Relaxed structures: NiCuAl2

One point defect at a time was put into NiCuAl2: Ni-on-Al antisite; Cu-on-Al antisite; Cu vacancy. The perfect cell has 32 atoms. Its lattice was held, and the atoms relaxed.

A neutral Ni-on-Al antisite in NiCuAl2 (P4/mmm), 32-atom cell, relaxed in PBE (VASP):
{"group": "I4mm", "cell": {"a": 8.299, "c": 11.784}, "sites": [["Al", "2a", 0, 0, 0.1444], ["Al", "2a", 0, 0, 0.6293], ["Al", "2a", 0, 0, 0.868], ["Al", "4b", 0, 0.5, 0.1279], ["Al", "4b", 0, 0.5, 0.371], ["Al", "8c", 0.2428, 0.2428, 0.3685], ["Al", "8c", 0.2495, 0.2495, 0.6308], ["Cu", "8d", 0, 0.2454, 0.9999], ["Cu", "8d", 0, 0.2469, 0.5], ["Ni", "2a", 0, 0, 0.3716], ["Ni", "8d", 0, 0.2505, 0.7513], ["Ni", "8d", 0, 0.2586, 0.2466]]}

A neutral Cu-on-Al antisite in NiCuAl2 (P4/mmm), 32-atom cell, relaxed in PBE (VASP):
{"group": "I4mm", "cell": {"a": 8.299, "c": 11.784}, "sites": [["Al", "2a", 0, 0, 0.1398], ["Al", "2a", 0, 0, 0.6304], ["Al", "2a", 0, 0, 0.8687], ["Al", "4b", 0, 0.5, 0.1288], ["Al", "4b", 0, 0.5, 0.3707], ["Al", "8c", 0.2457, 0.2457, 0.3688], ["Al", "8c", 0.2494, 0.2494, 0.6307], ["Cu", "2a", 0, 0, 0.371], ["Cu", "8d", 0, 0.2468, 0.0002], ["Cu", "8d", 0, 0.2481, 0.5001], ["Ni", "8d", 0, 0.2506, 0.751], ["Ni", "8d", 0, 0.2571, 0.247]]}

A neutral Cu vacancy in NiCuAl2 (P4/mmm), 32-atom cell, relaxed in PBE (VASP):
{"group": "I4/mmm", "cell": {"a": 8.299, "c": 11.784}, "sites": [["Al", "16n", 0, 0.2437, 0.1273], ["Al", "16n", 0, 0.251, 0.3684], ["Cu", "2b", 0, 0, 0.5], ["Cu", "4c", 0, 0.5, 0], ["Cu", "8h", 0.2493, 0.2493, 0.5], ["Ni", "4d", 0, 0.5, 0.25], ["Ni", "4e", 0, 0, 0.2511], ["Ni", "8f", 0.25, 0.25, 0.25]]}
